Relaxed structures: CoB

In CoB, every Co atom was replaced by Ni or Pd. Each began in the structure of CoB, and the atoms and the lattice relaxed within its symmetry.

NiB (Pnma), relaxed in PBEsol (VASP):
{"group": "Pnma", "cell": {"a": 5.42, "b": 2.961, "c": 3.924}, "sites": [["B", "4c", 0.034, 0.25, 0.617], ["Ni", "4c", 0.1793, 0.25, 0.1176]]}

NiB (Pnma), relaxed in LDA (GPAW):
{"group": "Pnma", "cell": {"a": 5.368, "b": 2.937, "c": 3.883}, "sites": [["B", "4c", 0.0341, 0.25, 0.6175], ["Ni", "4c", 0.1794, 0.25, 0.1178]]}

PdB (Pnma), unstable to distortion according to a learned potential, relaxed in LDA (GPAW):
{"group": "Pnma", "cell": {"a": 6.151, "b": 3.084, "c": 4.209}, "sites": [["B", "4c", 0.0288, 0.25, 0.5912], ["Pd", "4c", 0.1752, 0.25, 0.1006]]}

PdB (Pnma), held on the lattice of CoB, relaxed in PBEsol (VASP):
{"group": "Pnma", "cell": {"a": 5.078, "b": 3.05, "c": 3.884}, "sites": [["B", "4c", 0.0368, 0.25, 0.6118], ["Pd", "4c", 0.1757, 0.25, 0.1156]]}

PdB (Pnma), held on the lattice of CoB, relaxed in LDA (GPAW):
{"group": "Pnma", "cell": {"a": 5.05, "b": 3.029, "c": 3.854}, "sites": [["B", "4c", 0.0369, 0.25, 0.6111], ["Pd", "4c", 0.1759, 0.25, 0.1149]]}
